Relaxed structures: HfNb5Pd2

Biaxial strain was applied to HfNb5Pd2 in the (100) plane. Positive strain is tensile. Indices refer to the conventional cell of the ordered crystal (Immm). The atoms and the rest of the lattice relaxed, so that the only stress is the imposed one.

HfNb5Pd2 (Immm), relaxed in OFR2 (VASP):
{"group": "Immm", "cell": {"a": 3.512, "b": 4.374, "c": 17.903}, "sites": [["Hf", "2a", 0, 0, 0], ["Nb", "2c", 0, 0, 0.5], ["Nb", "4j", 0, 0.5, 0.1296], ["Nb", "4j", 0, 0.5, 0.3652], ["Pd", "4i", 0, 0, 0.251]]}

HfNb5Pd2 (Immm), relaxed in r2SCAN+SOC (our DFT code):
{"group": "Immm", "cell": {"a": 3.536, "b": 4.411, "c": 17.985}, "sites": [["Hf", "2a", 0, 0, 0], ["Nb", "2c", 0, 0, 0.5], ["Nb", "4j", 0, 0.5, 0.1294], ["Nb", "4j", 0, 0.5, 0.3651], ["Pd", "4i", 0, 0, 0.2511]]}

HfNb5Pd2 (Immm), relaxed in HSE06 (our DFT code):
{"group": "Immm", "cell": {"a": 3.512, "b": 4.412, "c": 17.991}, "sites": [["Hf", "2a", 0, 0, 0], ["Nb", "2c", 0, 0, 0.5], ["Nb", "4j", 0, 0.5, 0.1287], ["Nb", "4j", 0, 0.5, 0.3648], ["Pd", "4i", 0, 0, 0.2515]]}

HfNb5Pd2 (Immm), -2% biaxial strain in the (100) plane, relaxed in r2SCAN (our DFT code):
{"group": "Immm", "cell": {"a": 3.652, "b": 4.323, "c": 17.641}, "sites": [["Hf", "2a", 0, 0, 0], ["Nb", "2c", 0, 0, 0.5], ["Nb", "4j", 0, 0.5, 0.1305], ["Nb", "4j", 0, 0.5, 0.3645], ["Pd", "4i", 0, 0, 0.2509]]}

HfNb5Pd2 (Immm), -2% biaxial strain in the (100) plane, relaxed in PBEsol (our DFT code):
{"group": "Immm", "cell": {"a": 3.61, "b": 4.281, "c": 17.546}, "sites": [["Hf", "2a", 0, 0, 0], ["Nb", "2c", 0, 0, 0.5], ["Nb", "4j", 0, 0.5, 0.1308], ["Nb", "4j", 0, 0.5, 0.3648], ["Pd", "4i", 0, 0, 0.2506]]}

HfNb5Pd2 (Immm), -2% biaxial strain in the (100) plane, relaxed in HSE06 (our DFT code):
{"group": "Immm", "cell": {"a": 3.638, "b": 4.324, "c": 17.626}, "sites": [["Hf", "2a", 0, 0, 0], ["Nb", "2c", 0, 0, 0.5], ["Nb", "4j", 0, 0.5, 0.1297], ["Nb", "4j", 0, 0.5, 0.3643], ["Pd", "4i", 0, 0, 0.2515]]}

HfNb5Pd2 (Immm), -1% biaxial strain in the (100) plane, relaxed in r2SCAN (our DFT code):
{"group": "Immm", "cell": {"a": 3.592, "b": 4.367, "c": 17.821}, "sites": [["Hf", "2a", 0, 0, 0], ["Nb", "2c", 0, 0, 0.5], ["Nb", "4j", 0, 0.5, 0.13], ["Nb", "4j", 0, 0.5, 0.3648], ["Pd", "4i", 0, 0, 0.251]]}

HfNb5Pd2 (Immm), -1% biaxial strain in the (100) plane, relaxed in PBEsol (our DFT code):
{"group": "Immm", "cell": {"a": 3.552, "b": 4.325, "c": 17.725}, "sites": [["Hf", "2a", 0, 0, 0], ["Nb", "2c", 0, 0, 0.5], ["Nb", "4j", 0, 0.5, 0.1303], ["Nb", "4j", 0, 0.5, 0.365], ["Pd", "4i", 0, 0, 0.2507]]}

HfNb5Pd2 (Immm), -1% biaxial strain in the (100) plane, relaxed in HSE06 (our DFT code):
{"group": "Immm", "cell": {"a": 3.578, "b": 4.368, "c": 17.805}, "sites": [["Hf", "2a", 0, 0, 0], ["Nb", "2c", 0, 0, 0.5], ["Nb", "4j", 0, 0.5, 0.129], ["Nb", "4j", 0, 0.5, 0.3645], ["Pd", "4i", 0, 0, 0.2515]]}

HfNb5Pd2 (Immm), +1% biaxial strain in the (100) plane, relaxed in r2SCAN (our DFT code):
{"group": "Immm", "cell": {"a": 3.478, "b": 4.456, "c": 18.181}, "sites": [["Hf", "2a", 0, 0, 0], ["Nb", "2c", 0, 0, 0.5], ["Nb", "4j", 0, 0.5, 0.1289], ["Nb", "4j", 0, 0.5, 0.3655], ["Pd", "4i", 0, 0, 0.2512]]}

HfNb5Pd2 (Immm), +1% biaxial strain in the (100) plane, relaxed in PBEsol (our DFT code):
{"group": "Immm", "cell": {"a": 3.439, "b": 4.412, "c": 18.084}, "sites": [["Hf", "2a", 0, 0, 0], ["Nb", "2c", 0, 0, 0.5], ["Nb", "4j", 0, 0.5, 0.1293], ["Nb", "4j", 0, 0.5, 0.3658], ["Pd", "4i", 0, 0, 0.2509]]}

HfNb5Pd2 (Immm), +1% biaxial strain in the (100) plane, relaxed in HSE06 (our DFT code):
{"group": "Immm", "cell": {"a": 3.46, "b": 4.456, "c": 18.165}, "sites": [["Hf", "2a", 0, 0, 0], ["Nb", "2c", 0, 0, 0.5], ["Nb", "4j", 0, 0.5, 0.1281], ["Nb", "4j", 0, 0.5, 0.3651], ["Pd", "4i", 0, 0, 0.2518]]}

HfNb5Pd2 (Immm), +2% biaxial strain in the (100) plane, relaxed in r2SCAN (our DFT code):
{"group": "Immm", "cell": {"a": 3.426, "b": 4.5, "c": 18.361}, "sites": [["Hf", "2a", 0, 0, 0], ["Nb", "2c", 0, 0, 0.5], ["Nb", "4j", 0, 0.5, 0.1283], ["Nb", "4j", 0, 0.5, 0.3658], ["Pd", "4i", 0, 0, 0.2514]]}

HfNb5Pd2 (Immm), +2% biaxial strain in the (100) plane, relaxed in PBEsol (our DFT code):
{"group": "Immm", "cell": {"a": 3.389, "b": 4.456, "c": 18.263}, "sites": [["Hf", "2a", 0, 0, 0], ["Nb", "2c", 0, 0, 0.5], ["Nb", "4j", 0, 0.5, 0.1287], ["Nb", "4j", 0, 0.5, 0.3662], ["Pd", "4i", 0, 0, 0.251]]}

HfNb5Pd2 (Immm), +2% biaxial strain in the (100) plane, relaxed in OFR2 (VASP):
{"group": "Immm", "cell": {"a": 3.404, "b": 4.462, "c": 18.262}, "sites": [["Hf", "2a", 0, 0, 0], ["Nb", "2c", 0, 0, 0.5], ["Nb", "4j", 0, 0.5, 0.1286], ["Nb", "4j", 0, 0.5, 0.3659], ["Pd", "4i", 0, 0, 0.2512]]}

HfNb5Pd2 (Immm), +2% biaxial strain in the (100) plane, relaxed in r2SCAN+SOC (our DFT code):
{"group": "Immm", "cell": {"a": 3.428, "b": 4.5, "c": 18.345}, "sites": [["Hf", "2a", 0, 0, 0], ["Nb", "2c", 0, 0, 0.5], ["Nb", "4j", 0, 0.5, 0.1282], ["Nb", "4j", 0, 0.5, 0.3659], ["Pd", "4i", 0, 0, 0.2515]]}

HfNb5Pd2 (Immm), +2% biaxial strain in the (100) plane, relaxed in HSE06 (our DFT code):
{"group": "Immm", "cell": {"a": 3.405, "b": 4.5, "c": 18.345}, "sites": [["Hf", "2a", 0, 0, 0], ["Nb", "2c", 0, 0, 0.5], ["Nb", "4j", 0, 0.5, 0.1274], ["Nb", "4j", 0, 0.5, 0.3656], ["Pd", "4i", 0, 0, 0.2521]]}

HfNb5Pd2 (Immm), +2% biaxial strain in the (100) plane, other dimensions held, relaxed in r2SCAN (our DFT code):
{"group": "Immm", "cell": {"a": 3.535, "b": 4.5, "c": 18.361}, "sites": [["Hf", "2a", 0, 0, 0], ["Nb", "2c", 0, 0, 0.5], ["Nb", "4j", 0, 0.5, 0.1289], ["Nb", "4j", 0, 0.5, 0.3651], ["Pd", "4i", 0, 0, 0.2514]]}

HfNb5Pd2 (Immm), +2% biaxial strain in the (100) plane, other dimensions held, relaxed in PBEsol (our DFT code):
{"group": "Immm", "cell": {"a": 3.495, "b": 4.456, "c": 18.263}, "sites": [["Hf", "2a", 0, 0, 0], ["Nb", "2c", 0, 0, 0.5], ["Nb", "4j", 0, 0.5, 0.1293], ["Nb", "4j", 0, 0.5, 0.3653], ["Pd", "4i", 0, 0, 0.251]]}

HfNb5Pd2 (Immm), +2% biaxial strain in the (100) plane, other dimensions held, relaxed in HSE06 (our DFT code):
{"group": "Immm", "cell": {"a": 3.514, "b": 4.5, "c": 18.345}, "sites": [["Hf", "2a", 0, 0, 0], ["Nb", "2c", 0, 0, 0.5], ["Nb", "4j", 0, 0.5, 0.1278], ["Nb", "4j", 0, 0.5, 0.3647], ["Pd", "4i", 0, 0, 0.2521]]}
